Sb4SSe5 (C2/m)

Sb4SSe5 was modelled from Bi4SSe5 (C2/m) by replacing Bi by Sb.

The geometry is from r2SCAN (VASP, 450 eV cutoff) under symmetry constraints. Single-point runs followed with mTASK (VASP). Values from PBEsol (VASP) and the machine-learned potential PET-OMat-S follow a separate relaxation.

Computing times, on virtual CPUs of a shared AMD EPYC server
Method | k-points | One run
r2SCAN (VASP) | 7×4×7 | not given
r2SCAN (GPAW) | 7×4×7 | 18 min on 8 CPUs
PBEsol (VASP) | 7×4×7 | not given
r2SCAN+D3(BJ) (VASP) | 7×4×7 | not given
mTASK (VASP) | 7×4×7 | not given
HSE06 (VASP) | 8×4×8 | not given
PET-OMat-S | n/a | under 1 s on 1 CPU
One run is the wall time to compute the 10-atom cell from scratch, at fixed geometry with those k-points, plus any analysis of its bands, orbitals and charges, which differs between methods. HSE06 (VASP) takes its exact exchange from every second k-point along each axis.

A machine-learned potential finds that this structure, once disturbed, distorts and gains at least 8 meV per atom. Spin-orbit coupling is left out of the properties listed below, though the crystal holds Sb. The formation energy's elemental references include the S8 molecule. mTASK is a more strongly nonlocal form of the meta-GGA TASK, made for the gaps of low-dimensional materials. The density of states is a broadened average over interpolated bands, and can be 20% or more from the value at the Fermi level itself.

Property | r2SCAN | PBEsol | PET-OMat-S | mTASK
Band gap (eV) | 0.00 | 0.00 | n/a | 0.21
Formation energy (eV/atom) | −0.215 | −0.201 | −0.204 | n/a
Volume per atom (Å³) | 29.14 | 27.34 | 29.73 | n/a
Bulk modulus (GPa) | n/a | n/a | 24 | n/a
Density of states at E_F (states/eV per atom) | 0.09 | 0.13 | n/a | n/a

It has no band gap in r2SCAN.

At 0 K, PET-OMat-S finds it unstable, with imaginary vibration at the zone centre (down to 89i cm⁻¹).

The crystal is monoclinic (C2/m). Its primitive cell in POSCAR format:
Sb4SSe5
1.0
0 4.0527 0
-1.6417 0 7.7747
9.2129 -2.0263 0.1697
S Se Sb
1 5 4
Direct
0 0.5 0
0 0 0
0.3155 0.6838 0.631
0.6845 0.3162 0.369
0.3442 0.1803 0.6885
0.6558 0.8197 0.3115
0.1716 0.5654 0.3432
0.8284 0.4346 0.6568
0.4856 0.2435 0.9712
0.5144 0.7565 0.0288